Crystal record: Sn5HfGe6 (P3m1)

This crystal was built from Sn5SiGe6 (P3m1; itself made from Sn by substitution) by replacing Si by Hf.

Method
Structure relaxed by PBEsol in the program VASP. Relaxed separately: the machine-learned potential SevenNet-l3i5.

Computing times, on virtual CPUs of a shared server
Method | k-points | One run
PBEsol (VASP) | 8×8×2 | 4.4 min on 2 CPUs
SevenNet-l3i5 | n/a | under 1 s on 1 CPU
One run is the wall time to compute the 12-atom cell from scratch, at fixed geometry with those k-points, plus any analysis of its bands, orbitals and charges, which differs between methods.

The density of states is a broadened average over interpolated bands, and can be 20% or more from the value at the Fermi level itself.

Properties
Property | PBEsol | SevenNet-l3i5
Formation energy (eV/atom) | 0.123 | 0.103
Volume per atom (Å³) | 28.46 | 29.06
Bulk modulus (GPa) | n/a | 58
Density of states within 0.4 eV of E_F (states/eV per atom) | 0.17 | n/a

It has no band gap in PBEsol, and the states at the Fermi level are mainly Ge p, Sn p and Hf d. The tight-binding model GFN1-xTB has no result, as it failed a test of convergence.

Stability
At 0 K, SevenNet-l3i5 finds it unstable, with imaginary vibration in a supercell of 48 atoms (down to 31i cm⁻¹). In PBEsol it is unstable against its elements.

Structure
The crystal is trigonal, P3m1 (No. 156), with a = 4.310 Å, c = 21.226 Å. Its sites are Hf 1a (0, 0, 0.8806); Ge 1b (1/3, 2/3, 0.9200), 1a (0, 0, 0.7559), 1b (1/3, 2/3, 0.5371), 1b (1/3, 2/3, 0.4213), 1c (2/3, 1/3, 0.2034), 1b (1/3, 2/3, 0.0363); Sn 1c (2/3, 1/3, 0.7127), 1c (2/3, 1/3, 0.5791), 1a (0, 0, 0.3791), 1a (0, 0, 0.2457), 1c (2/3, 1/3, 0.0788).